Relaxed structures: NaMgAsO4

In NaMgAsO4 at 20 GPa, every As atom was replaced by P, Sb or Bi. Each began in the structure of NaMgAsO4, and the atoms and the lattice relaxed at 20 GPa within its symmetry.

NaMgAsO4 (I-4), at 20 GPa, relaxed in HSE06 (our DFT code):
{"group": "I-4", "cell": {"a": 5.129, "c": 6.037}, "sites": [["As", "2d", 0, 0.5, 0.75], ["Mg", "2b", 0, 0, 0.5], ["Na", "2a", 0, 0, 0], ["O", "8g", 0.1866, 0.2782, 0.6255]]}

NaMgAsO4 (I-4), at 20 GPa, relaxed in optB86b-vdW (VASP):
{"group": "I-4", "cell": {"a": 5.123, "c": 5.898}, "sites": [["As", "2d", 0, 0.5, 0.75], ["Mg", "2b", 0, 0, 0.5], ["Na", "2a", 0, 0, 0], ["O", "8g", 0.2005, 0.2653, 0.6392]]}

NaMgAsO4 (I-4), at 20 GPa, relaxed in r2SCAN+D3(BJ)-ATM+SOC (our DFT code):
{"group": "I-4", "cell": {"a": 5.118, "c": 5.921}, "sites": [["As", "2d", 0, 0.5, 0.75], ["Mg", "2b", 0, 0, 0.5], ["Na", "2a", 0, 0, 0], ["O", "8g", 0.1914, 0.2746, 0.6291]]}

NaMgAsO4 (I-4), at 20 GPa, relaxed in SCAN+rVV10 (VASP):
{"group": "I-4", "cell": {"a": 5.111, "c": 5.893}, "sites": [["As", "2d", 0, 0.5, 0.75], ["Mg", "2b", 0, 0, 0.5], ["Na", "2a", 0, 0, 0], ["O", "8g", 0.1949, 0.2706, 0.6325]]}

NaMgAsO4 (I-4), at 20 GPa, relaxed in optB88-vdW (SIESTA):
{"group": "I-4", "cell": {"a": 5.109, "c": 5.915}, "sites": [["As", "2d", 0, 0.5, 0.75], ["Mg", "2b", 0, 0, 0.5], ["Na", "2a", 0, 0, 0], ["O", "8g", 0.2066, 0.2596, 0.6473]]}

NaMgPO4 (I-4), at 20 GPa, relaxed in HSE06 (our DFT code):
{"group": "I-4", "cell": {"a": 4.985, "c": 6.237}, "sites": [["Mg", "2b", 0, 0, 0.5], ["Na", "2a", 0, 0, 0], ["O", "8g", 0.1654, 0.2976, 0.6248], ["P", "2d", 0, 0.5, 0.75]]}

NaMgPO4 (I-4), at 20 GPa, relaxed in PBEsol (our DFT code):
{"group": "I-4", "cell": {"a": 5.023, "c": 6.059}, "sites": [["Mg", "2b", 0, 0, 0.5], ["Na", "2a", 0, 0, 0], ["O", "8g", 0.1682, 0.2977, 0.6225], ["P", "2d", 0, 0.5, 0.75]]}

NaMgPO4 (I-4), at 20 GPa, relaxed in r2SCAN (our DFT code):
{"group": "I-4", "cell": {"a": 5.013, "c": 6.101}, "sites": [["Mg", "2b", 0, 0, 0.5], ["Na", "2a", 0, 0, 0], ["O", "8g", 0.1659, 0.2982, 0.6226], ["P", "2d", 0, 0.5, 0.75]]}

NaMgPO4 (I-4), at 20 GPa, relaxed in optB86b-vdW (VASP):
{"group": "I-4", "cell": {"a": 5.042, "c": 6.032}, "sites": [["Mg", "2b", 0, 0, 0.5], ["Na", "2a", 0, 0, 0], ["O", "8g", 0.1682, 0.2974, 0.6227], ["P", "2d", 0, 0.5, 0.75]]}

NaMgPO4 (I-4), at 20 GPa, relaxed in r2SCAN+D3(BJ)-ATM+SOC (our DFT code):
{"group": "I-4", "cell": {"a": 5.017, "c": 6.029}, "sites": [["Mg", "2b", 0, 0, 0.5], ["Na", "2a", 0, 0, 0], ["O", "8g", 0.1664, 0.2985, 0.6217], ["P", "2d", 0, 0.5, 0.75]]}

NaMgPO4 (I-4), at 20 GPa, relaxed in SCAN+rVV10 (VASP):
{"group": "I-4", "cell": {"a": 5.014, "c": 6.009}, "sites": [["Mg", "2b", 0, 0, 0.5], ["Na", "2a", 0, 0, 0], ["O", "8g", 0.1657, 0.2988, 0.6214], ["P", "2d", 0, 0.5, 0.75]]}

NaMgSbO4 (I-4), at 20 GPa, relaxed in HSE06 (our DFT code):
{"group": "I-4", "cell": {"a": 5.251, "c": 5.77}, "sites": [["Mg", "2b", 0, 0, 0.5], ["Na", "2a", 0, 0, 0], ["O", "8g", 0.2149, 0.2474, 0.6369], ["Sb", "2d", 0, 0.5, 0.75]]}

NaMgSbO4 (I-4), at 20 GPa, relaxed in PBEsol (our DFT code):
{"group": "I-4", "cell": {"a": 5.227, "c": 5.667}, "sites": [["Mg", "2b", 0, 0, 0.5], ["Na", "2a", 0, 0, 0], ["O", "8g", 0.223, 0.2399, 0.6474], ["Sb", "2d", 0, 0.5, 0.75]]}

NaMgSbO4 (I-4), at 20 GPa, relaxed in r2SCAN (our DFT code):
{"group": "I-4", "cell": {"a": 5.238, "c": 5.713}, "sites": [["Mg", "2b", 0, 0, 0.5], ["Na", "2a", 0, 0, 0], ["O", "8g", 0.2189, 0.2429, 0.6429], ["Sb", "2d", 0, 0.5, 0.75]]}

NaMgSbO4 (I-4), at 20 GPa, relaxed in optB86b-vdW (VASP):
{"group": "I-4", "cell": {"a": 5.24, "c": 5.654}, "sites": [["Mg", "2b", 0, 0, 0.5], ["Na", "2a", 0, 0, 0], ["O", "8g", 0.2254, 0.2363, 0.6506], ["Sb", "2d", 0, 0.5, 0.75]]}

NaMgSbO4 (I-4), at 20 GPa, relaxed in r2SCAN+D3(BJ)-ATM+SOC (our DFT code):
{"group": "I-4", "cell": {"a": 5.222, "c": 5.674}, "sites": [["Mg", "2b", 0, 0, 0.5], ["Na", "2a", 0, 0, 0], ["O", "8g", 0.2204, 0.2416, 0.6448], ["Sb", "2d", 0, 0.5, 0.75]]}

NaMgSbO4 (I-4), at 20 GPa, relaxed in SCAN+rVV10 (VASP):
{"group": "I-4", "cell": {"a": 5.22, "c": 5.649}, "sites": [["Mg", "2b", 0, 0, 0.5], ["Na", "2a", 0, 0, 0], ["O", "8g", 0.2219, 0.2396, 0.6459], ["Sb", "2d", 0, 0.5, 0.75]]}

NaMgBiO4 (I-4), at 20 GPa, relaxed in HSE06 (our DFT code):
{"group": "I-4", "cell": {"a": 5.308, "c": 5.672}, "sites": [["Bi", "2d", 0, 0.5, 0.75], ["Mg", "2b", 0, 0, 0.5], ["Na", "2a", 0, 0, 0], ["O", "8g", 0.2284, 0.2312, 0.6416]]}

NaMgBiO4 (I-4), at 20 GPa, relaxed in PBEsol (our DFT code):
{"group": "I-4", "cell": {"a": 5.291, "c": 5.572}, "sites": [["Bi", "2d", 0, 0.5, 0.75], ["Mg", "2b", 0, 0, 0.5], ["Na", "2a", 0, 0, 0], ["O", "8g", 0.2238, 0.7638, 0.3497]]}

NaMgBiO4 (I-4), at 20 GPa, relaxed in r2SCAN (our DFT code):
{"group": "I-4", "cell": {"a": 5.303, "c": 5.614}, "sites": [["Bi", "2d", 0, 0.5, 0.75], ["Mg", "2b", 0, 0, 0.5], ["Na", "2a", 0, 0, 0], ["O", "8g", 0.2261, 0.7675, 0.3533]]}

NaMgBiO4 (I-4), at 20 GPa, relaxed in optB86b-vdW (VASP):
{"group": "I-4", "cell": {"a": 5.312, "c": 5.543}, "sites": [["Bi", "2d", 0, 0.5, 0.75], ["Mg", "2b", 0, 0, 0.5], ["Na", "2a", 0, 0, 0], ["O", "8g", 0.2188, 0.7596, 0.3486]]}

NaMgBiO4 (I-4), at 20 GPa, relaxed in r2SCAN+D3(BJ)-ATM+SOC (our DFT code):
{"group": "I-4", "cell": {"a": 5.286, "c": 5.588}, "sites": [["Bi", "2d", 0, 0.5, 0.75], ["Mg", "2b", 0, 0, 0.5], ["Na", "2a", 0, 0, 0], ["O", "8g", 0.2251, 0.7664, 0.3515]]}

NaMgBiO4 (I-4), at 20 GPa, relaxed in SCAN+rVV10 (VASP):
{"group": "I-4", "cell": {"a": 5.284, "c": 5.564}, "sites": [["Bi", "2d", 0, 0.5, 0.75], ["Mg", "2b", 0, 0, 0.5], ["Na", "2a", 0, 0, 0], ["O", "8g", 0.2228, 0.7648, 0.3505]]}

NaMgBiO4 (I-4), at 20 GPa, relaxed in optB88-vdW (SIESTA):
{"group": "I-4", "cell": {"a": 5.338, "c": 5.567}, "sites": [["Bi", "2d", 0, 0.5, 0.75], ["Mg", "2b", 0, 0, 0.5], ["Na", "2a", 0, 0, 0], ["O", "8g", 0.2157, 0.7581, 0.3446]]}
